Tetragonal Mg2PtCu from first principles

This crystal was modelled from Mg2RhCu (P4/mmm) by replacing Rh by Pt.

Method
r2SCAN: meta-GGA DFT (our DFT code), gave the structure
PBEsol: plane-wave DFT (our DFT code), relaxed for itself

Computing times, on virtual CPUs of a shared AMD EPYC server
Method | k-points | One run
r2SCAN (our DFT code) | 9×9×12 | 28 s on 1 CPU
PBEsol (our DFT code) | 9×9×12 | 22 s on 1 CPU
SCAN (VASP) | 9×9×12 | not given
HSE06 (our DFT code) | 7×7×10 | 53 s on 2 CPUs
HSE03+SOC (our DFT code) | 7×7×10 | 70 s on 8 CPUs
One run is the wall time to compute the 4-atom cell from scratch, at fixed geometry with those k-points, plus any analysis of its bands, orbitals and charges, which differs between methods.

The plasma energy is the unscreened one, from the bands' slopes on the Fermi surface, which was sampled on a fine grid of its own, and not on the k-mesh. It is not the plasmon's energy, which is shifted by transitions between bands. Among metals that have been measured, Drude fits to optical data mostly come within 10% of such values for simple and noble metals. They are up to about 40% lower for transition metals and their compounds, and lower still for strongly correlated ones. The mean over directions is a root mean square. Spin-orbit coupling can matter with Pt: in tests on metals with 5d elements, it lowered the plasma energy by 5% typically and 17% at most. The product ρλ of resistivity and mean free path follows from the Fermi surface alone, which was sampled on a fine grid of its own, and not on the k-mesh. It assumes one mean free path λ for all electrons, and gives neither ρ nor λ by itself. The smaller it is, the less resistivity a thin film's or wire's surfaces add. As a guide to real films it is rough: among metals that have been measured, fits to resistivity against thickness match it for some, and are larger for most, at times tenfold. The mean over directions is a harmonic one. Spin-orbit coupling can matter with Pt: in tests on W and Pt, it raised ρλ by 10 to 25%.

Structure
data_Mg2PtCu
_symmetry_space_group_name_H-M 'P4/mmm'
_symmetry_Int_Tables_number 123
_cell_length_a 4.293
_cell_length_b 4.293
_cell_length_c 3.331
_cell_angle_alpha 90
_cell_angle_beta 90
_cell_angle_gamma 90
loop_
_atom_site_label
_atom_site_fract_x
_atom_site_fract_y
_atom_site_fract_z
Mg1 0 0.5 0.5
Cu1 0.5 0.5 0
Pt1 0 0 0

Properties
Property | r2SCAN | PBEsol
Formation energy (eV/atom) | −0.497 | −0.446
Volume per atom (Å³) | 15.35 | 15.23
Drude plasma energy (mean over directions), in eV | 7.45 | 7.39
Resistivity times mean free path, ρλ (mean over directions), in 10⁻¹⁶ Ω m² | 9.38 | 9.05

It has no band gap in r2SCAN. It has none in HSE06 or HSE03+SOC either.

Stability
At 0 K, PBEsol finds an imaginary vibration in a supercell of 720 atoms, which may only come from too few k-points, though PBEsol in the program VASP finds no imaginary vibration at the zone centre.